Computed properties of Pb3CdSe2S2 (R-3m)

Pb3CdSe2S2 was built from Pb3CdSe4 (R-3m) by making a 4 + 4 superlattice of Se and S (0001) planes (on the ordered crystal's own axes).

VASP relaxed the cell in PBEsol, with PBE PAW potentials (S, Se, Cd, Pb_d), a 450 eV cutoff, Gaussian smearing of 0.02 eV. A copy was also relaxed with the machine-learned potential PET-OMat-S.

Computing times, on virtual CPUs of a shared server
Method | k-points | One run
PBEsol (VASP) | 7×7×7 | 4.4 min on 12 CPUs
PET-OMat-S | n/a | under 1 s on 1 CPU
One run is the wall time to compute the 16-atom cell from scratch, at fixed geometry with those k-points, plus any analysis of its bands, orbitals and charges, which differs between methods.

Spin-orbit coupling is left out of the properties listed below, though the crystal holds Pb. The formation energy's elemental references include the S8 molecule.

{"space_group": "R-3m (No. 166, hexagonal axes)", "abc_angstrom": [4.161, 4.161, 81.353], "angles": [90, 90, 120], "sites": [["S", "6c", 0, 0, 0.4408], ["Se", "6c", 0, 0, 0.064], ["S", "6c", 0, 0, 0.1838], ["Se", "6c", 0, 0, 0.3147], ["Cd", "3a", 0, 0, 0], ["Cd", "3b", 0, 0, 0.5], ["Pb", "6c", 0, 0, 0.3749], ["Pb", "6c", 0, 0, 0.1284], ["Pb", "6c", 0, 0, 0.2468]]}

At 0 K, PET-OMat-S finds no imaginary vibration in a supercell of 64 atoms.

Property | Method and value
Band gap (eV) | PBEsol gives 0.42
Formation energy (eV/atom) | PBEsol gives −0.523, PET-OMat-S gives −0.531
Volume per atom (Å³) | PBEsol gives 25.41, PET-OMat-S gives 26.83
Bulk modulus (GPa) | PET-OMat-S gives 52
Harmonic-mean hole mass (m_e) | PBEsol gives 0.28

In PBEsol the gap is direct in this ordered cell; the valence edge is mainly Se p, Pb s and S p. mBJ in the program VASP has no result, as it failed a test of convergence.